Crystal record: Mg5Pd4In4 (I4/m)

The starting structure is a calculated one from the Alexandria database (agm005717995).

How was it computed?
We optimised the atoms and lattice with plane-wave r2SCAN in our DFT code, keeping the symmetry. We then ran the hybrid HSE06 (our DFT code) on the result. For comparison we relaxed it with PBEsol (our DFT code) and the machine-learned potential SevenNet-0.

Computing times, on virtual CPUs of a shared AMD EPYC server
Method | k-points | One run
r2SCAN (our DFT code) | 9×9×9 | 2 min on 2 CPUs
r2SCAN (VASP) | 9×9×9 | not given
PBEsol (our DFT code) | 9×9×9 | 72 s on 2 CPUs
r2SCAN (our DFT code, second run) | 9×9×9 | 95 s on 2 CPUs
HSE06 (our DFT code) | 9×9×9 | 1.7 min on 16 CPUs
HISS (our DFT code) | 9×9×9 | 97 s on 16 CPUs
SevenNet-0 | n/a | under 1 s on 1 CPU
One run is the wall time to compute the 13-atom cell from scratch, at fixed geometry with those k-points, plus any analysis of its bands, orbitals and charges, which differs between methods.

HSE06 tends to make a metal's bands too wide and its moments too large, so a GGA is often nearer to measurement. The density of states is a broadened average over interpolated bands, and can be 20% or more from the value at the Fermi level itself.

What does the calculation predict?
Property | r2SCAN | HSE06 | PBEsol | SevenNet-0
Formation energy (eV/atom) | −0.463 | n/a | −0.440 | −0.456
Volume per atom (Å³) | 19.76 | n/a | 19.46 | 20.43
Bulk modulus (GPa) | n/a | n/a | n/a | 52
Density of states within 0.4 eV of E_F (states/eV per atom) | 0.28 | 0.24 | 0.30 | n/a
Highest phonon at Γ (cm⁻¹) | n/a | n/a | 265 | 240

It has no band gap in r2SCAN. It has none in HSE06 or HISS either.

What is known of its stability?
At 0 K, SevenNet-0 finds it unstable, with imaginary vibration in a supercell of 52 atoms (down to 35i cm⁻¹).

Where are the atoms?
The crystal is tetragonal (I4/m). Its primitive cell in fractional coordinates:
a, b, c = 3.459, 8.789, 8.789 Å; α, β, γ = 92.22°, 101.35°, 78.65°
Mg 0 0 0
Mg 0.6356 0.041 0.3122
Mg 0.3644 0.959 0.6878
Mg 0.6766 0.6878 0.041
Mg 0.3234 0.3122 0.959
Pd 0.7756 0.1956 0.7469
Pd 0.2244 0.8044 0.2531
Pd 0.9713 0.2531 0.1956
Pd 0.0287 0.7469 0.8044
In 0.3949 0.4852 0.275
In 0.6051 0.5148 0.725
In 0.8801 0.725 0.4852
In 0.1199 0.275 0.5148